Relaxed structures: NbMo5

In NbMo5, one Nb atom in 6 was replaced by Hf, Ta or W. All runs used one cell of 36 atoms, in which the atoms and the lattice relaxed.

NbMo5 (C2/m), relaxed in HSE06:
{"group": "C2/m", "cell": {"a": 9.458, "b": 4.473, "c": 5.458, "beta": 125.09}, "sites": [["Mo", "2c", 0, 0, 0.5], ["Mo", "4i", 0.1645, 0.5, 0.833], ["Mo", "4i", 0.1689, 0.5, 0.3367], ["Nb", "2a", 0, 0, 0]]}

NbMo5 (C2/m), relaxed in HSE03:
{"group": "C2/m", "cell": {"a": 9.464, "b": 4.475, "c": 5.459, "beta": 125.09}, "sites": [["Mo", "2c", 0, 0, 0.5], ["Mo", "4i", 0.1645, 0.5, 0.833], ["Mo", "4i", 0.1688, 0.5, 0.3366], ["Nb", "2a", 0, 0, 0]]}

Hf substituting for Nb in NbMo5 (C2/m), 1 in 6, relaxed in r2SCAN:
{"group": "C2/m", "cell": {"a": 9.541, "b": 13.506, "c": 9.518, "beta": 109.63}, "sites": [["Hf", "2a", 0, 0, 0], ["Mo", "4i", 0.0836, 0.5, 0.2486], ["Mo", "4i", 0.0846, 0, 0.7454], ["Mo", "4i", 0.168, 0.5, 0.9995], ["Mo", "4i", 0.1684, 0, 0.5002], ["Mo", "4i", 0.2472, 0.5, 0.7475], ["Mo", "8j", 0.0828, 0.3336, 0.7474], ["Mo", "8j", 0.0835, 0.1666, 0.2485], ["Mo", "8j", 0.1678, 0.3332, 0.4991], ["Mo", "8j", 0.17, 0.1687, 0.9993], ["Mo", "8j", 0.2498, 0.3333, 0.2507], ["Nb", "2d", 0, 0.5, 0.5], ["Nb", "4g", 0, 0.3338, 0], ["Nb", "4h", 0, 0.1671, 0.5]]}

Hf substituting for Nb in NbMo5 (C2/m), 1 in 6, relaxed in PBEsol:
{"group": "C2/m", "cell": {"a": 9.468, "b": 13.406, "c": 9.456, "beta": 109.57}, "sites": [["Hf", "2a", 0, 0, 0], ["Mo", "4i", 0.0836, 0.5, 0.2489], ["Mo", "4i", 0.0845, 0, 0.7459], ["Mo", "4i", 0.1676, 0.5, 0.9997], ["Mo", "4i", 0.1681, 0, 0.5003], ["Mo", "4i", 0.2474, 0.5, 0.7477], ["Mo", "8j", 0.083, 0.3336, 0.7478], ["Mo", "8j", 0.0836, 0.1667, 0.2489], ["Mo", "8j", 0.1676, 0.3332, 0.4993], ["Mo", "8j", 0.1696, 0.1686, 0.9995], ["Mo", "8j", 0.2498, 0.3333, 0.2506], ["Nb", "2d", 0, 0.5, 0.5], ["Nb", "4g", 0, 0.3338, 0], ["Nb", "4h", 0, 0.167, 0.5]]}

Hf substituting for Nb in NbMo5 (C2/m), 1 in 6, relaxed in HSE06:
{"group": "C2/m", "cell": {"a": 9.5, "b": 13.444, "c": 9.468, "beta": 109.63}, "sites": [["Hf", "2a", 0, 0, 0], ["Mo", "4i", 0.0835, 0.5, 0.2483], ["Mo", "4i", 0.0848, 0, 0.7446], ["Mo", "4i", 0.1681, 0.5, 0.9994], ["Mo", "4i", 0.1686, 0, 0.5002], ["Mo", "4i", 0.2469, 0.5, 0.7472], ["Mo", "8j", 0.0826, 0.3336, 0.7468], ["Mo", "8j", 0.0835, 0.1667, 0.2482], ["Mo", "8j", 0.1679, 0.3332, 0.4988], ["Mo", "8j", 0.1706, 0.1691, 0.9992], ["Mo", "8j", 0.2497, 0.3333, 0.2508], ["Nb", "2d", 0, 0.5, 0.5], ["Nb", "4g", 0, 0.3339, 0], ["Nb", "4h", 0, 0.1671, 0.5]]}

Hf substituting for Nb in NbMo5 (C2/m), 1 in 6, relaxed in HSE03:
{"group": "C2/m", "cell": {"a": 9.502, "b": 13.45, "c": 9.474, "beta": 109.63}, "sites": [["Hf", "2a", 0, 0, 0], ["Mo", "4i", 0.0835, 0.5, 0.2484], ["Mo", "4i", 0.0848, 0, 0.7447], ["Mo", "4i", 0.168, 0.5, 0.9994], ["Mo", "4i", 0.1686, 0, 0.5002], ["Mo", "4i", 0.2469, 0.5, 0.7473], ["Mo", "8j", 0.0827, 0.3336, 0.747], ["Mo", "8j", 0.0836, 0.1667, 0.2483], ["Mo", "8j", 0.1679, 0.3332, 0.4989], ["Mo", "8j", 0.1705, 0.1691, 0.9993], ["Mo", "8j", 0.2497, 0.3333, 0.2508], ["Nb", "2d", 0, 0.5, 0.5], ["Nb", "4g", 0, 0.3339, 0], ["Nb", "4h", 0, 0.1671, 0.5]]}

Ta substituting for Nb in NbMo5 (C2/m), 1 in 6, relaxed in r2SCAN:
{"group": "C2/m", "cell": {"a": 9.527, "b": 13.488, "c": 9.506, "beta": 109.62}, "sites": [["Mo", "4i", 0.0835, 0.5, 0.2484], ["Mo", "4i", 0.0837, 0, 0.7481], ["Mo", "4i", 0.1682, 0, 0.4997], ["Mo", "4i", 0.1685, 0.5, 0.9996], ["Mo", "4i", 0.2498, 0.5, 0.7498], ["Mo", "8j", 0.0833, 0.1664, 0.2479], ["Mo", "8j", 0.0834, 0.3333, 0.7483], ["Mo", "8j", 0.1681, 0.3333, 0.4995], ["Mo", "8j", 0.1682, 0.1668, 0.9995], ["Mo", "8j", 0.2499, 0.3333, 0.25], ["Nb", "2d", 0, 0.5, 0.5], ["Nb", "4g", 0, 0.3335, 0], ["Nb", "4h", 0, 0.1667, 0.5], ["Ta", "2a", 0, 0, 0]]}

Ta substituting for Nb in NbMo5 (C2/m), 1 in 6, relaxed in PBEsol:
{"group": "C2/m", "cell": {"a": 9.455, "b": 13.393, "c": 9.443, "beta": 109.55}, "sites": [["Mo", "4i", 0.0836, 0.5, 0.2487], ["Mo", "4i", 0.0837, 0, 0.7484], ["Mo", "4i", 0.168, 0, 0.4998], ["Mo", "4i", 0.1681, 0.5, 0.9998], ["Mo", "4i", 0.2497, 0.5, 0.7497], ["Mo", "8j", 0.0834, 0.1665, 0.2484], ["Mo", "8j", 0.0834, 0.3333, 0.7486], ["Mo", "8j", 0.1678, 0.3333, 0.4997], ["Mo", "8j", 0.168, 0.1668, 0.9997], ["Mo", "8j", 0.2499, 0.3333, 0.25], ["Nb", "2d", 0, 0.5, 0.5], ["Nb", "4g", 0, 0.3335, 0], ["Nb", "4h", 0, 0.1667, 0.5], ["Ta", "2a", 0, 0, 0]]}

Ta substituting for Nb in NbMo5 (C2/m), 1 in 6, relaxed in HSE06:
{"group": "C2/m", "cell": {"a": 9.485, "b": 13.418, "c": 9.46, "beta": 109.63}, "sites": [["Mo", "4i", 0.0835, 0.5, 0.248], ["Mo", "4i", 0.0837, 0, 0.7475], ["Mo", "4i", 0.1684, 0, 0.4996], ["Mo", "4i", 0.1686, 0.5, 0.9995], ["Mo", "4i", 0.2496, 0.5, 0.7496], ["Mo", "8j", 0.0833, 0.3333, 0.7478], ["Mo", "8j", 0.0833, 0.1665, 0.2476], ["Mo", "8j", 0.1683, 0.3333, 0.4994], ["Mo", "8j", 0.1685, 0.167, 0.9994], ["Mo", "8j", 0.2499, 0.3333, 0.2501], ["Nb", "2d", 0, 0.5, 0.5], ["Nb", "4g", 0, 0.3335, 0], ["Nb", "4h", 0, 0.1667, 0.5], ["Ta", "2a", 0, 0, 0]]}

Ta substituting for Nb in NbMo5 (C2/m), 1 in 6, relaxed in HSE03:
{"group": "C2/m", "cell": {"a": 9.488, "b": 13.426, "c": 9.465, "beta": 109.64}, "sites": [["Mo", "4i", 0.0835, 0.5, 0.2481], ["Mo", "4i", 0.0837, 0, 0.7476], ["Mo", "4i", 0.1684, 0, 0.4997], ["Mo", "4i", 0.1686, 0.5, 0.9995], ["Mo", "4i", 0.2496, 0.5, 0.7496], ["Mo", "8j", 0.0833, 0.1665, 0.2477], ["Mo", "8j", 0.0833, 0.3333, 0.7479], ["Mo", "8j", 0.1683, 0.3333, 0.4994], ["Mo", "8j", 0.1685, 0.1669, 0.9995], ["Mo", "8j", 0.2499, 0.3333, 0.2501], ["Nb", "2d", 0, 0.5, 0.5], ["Nb", "4g", 0, 0.3335, 0], ["Nb", "4h", 0, 0.1667, 0.5], ["Ta", "2a", 0, 0, 0]]}

W substituting for Nb in NbMo5 (C2/m), 1 in 6, relaxed in r2SCAN:
{"group": "C2/m", "cell": {"a": 9.517, "b": 13.465, "c": 9.498, "beta": 109.55}, "sites": [["Mo", "4i", 0.0829, 0, 0.75], ["Mo", "4i", 0.0835, 0.5, 0.2483], ["Mo", "4i", 0.1682, 0, 0.4992], ["Mo", "4i", 0.1688, 0.5, 0.9996], ["Mo", "4i", 0.2485, 0, 0.2487], ["Mo", "8j", 0.0833, 0.166, 0.2475], ["Mo", "8j", 0.0839, 0.3331, 0.749], ["Mo", "8j", 0.167, 0.1653, 0.9999], ["Mo", "8j", 0.1682, 0.3333, 0.4999], ["Mo", "8j", 0.2499, "1/6", 0.7504], ["Nb", "2d", 0, 0.5, 0.5], ["Nb", "4g", 0, 0.3331, 0], ["Nb", "4h", 0, 0.1663, 0.5], ["W", "2a", 0, 0, 0]]}

W substituting for Nb in NbMo5 (C2/m), 1 in 6, relaxed in PBEsol:
{"group": "C2/m", "cell": {"a": 9.448, "b": 13.374, "c": 9.432, "beta": 109.48}, "sites": [["Mo", "4i", 0.0831, 0, 0.7501], ["Mo", "4i", 0.0835, 0.5, 0.2487], ["Mo", "4i", 0.168, 0, 0.4994], ["Mo", "4i", 0.1685, 0.5, 0.9997], ["Mo", "4i", 0.2488, 0, 0.249], ["Mo", "8j", 0.0834, 0.166, 0.2479], ["Mo", "8j", 0.0839, 0.3331, 0.7493], ["Mo", "8j", 0.167, 0.1654, 0.9999], ["Mo", "8j", 0.1679, 0.3333, 0.4999], ["Mo", "8j", 0.25, 0.1667, 0.7504], ["Nb", "2d", 0, 0.5, 0.5], ["Nb", "4g", 0, 0.3331, 0], ["Nb", "4h", 0, 0.1664, 0.5], ["W", "2a", 0, 0, 0]]}

W substituting for Nb in NbMo5 (C2/m), 1 in 6, relaxed in HSE06:
{"group": "C2/m", "cell": {"a": 9.472, "b": 13.386, "c": 9.461, "beta": 109.61}, "sites": [["Mo", "4i", 0.0828, 0, 0.7497], ["Mo", "4i", 0.0835, 0.5, 0.2481], ["Mo", "4i", 0.1683, 0, 0.499], ["Mo", "4i", 0.169, 0.5, 0.9995], ["Mo", "4i", 0.2485, 0, 0.2489], ["Mo", "8j", 0.0833, 0.166, 0.2472], ["Mo", "8j", 0.0838, 0.3331, 0.7486], ["Mo", "8j", 0.1672, 0.1652, 0.9998], ["Mo", "8j", 0.1684, 0.3333, 0.4998], ["Mo", "8j", 0.2498, 0.1666, 0.7503], ["Nb", "2d", 0, 0.5, 0.5], ["Nb", "4g", 0, 0.3331, 0], ["Nb", "4h", 0, 0.1663, 0.5], ["W", "2a", 0, 0, 0]]}

W substituting for Nb in NbMo5 (C2/m), 1 in 6, relaxed in HSE03:
{"group": "C2/m", "cell": {"a": 9.476, "b": 13.398, "c": 9.462, "beta": 109.6}, "sites": [["Mo", "4i", 0.0828, 0, 0.7497], ["Mo", "4i", 0.0835, 0.5, 0.2481], ["Mo", "4i", 0.1683, 0, 0.4991], ["Mo", "4i", 0.169, 0.5, 0.9996], ["Mo", "4i", 0.2485, 0, 0.2488], ["Mo", "8j", 0.0833, 0.166, 0.2473], ["Mo", "8j", 0.0838, 0.3331, 0.7487], ["Mo", "8j", 0.1672, 0.1653, 0.9998], ["Mo", "8j", 0.1684, 0.3333, 0.4998], ["Mo", "8j", 0.2499, 0.1666, 0.7504], ["Nb", "2d", 0, 0.5, 0.5], ["Nb", "4g", 0, 0.3331, 0], ["Nb", "4h", 0, 0.1663, 0.5], ["W", "2a", 0, 0, 0]]}
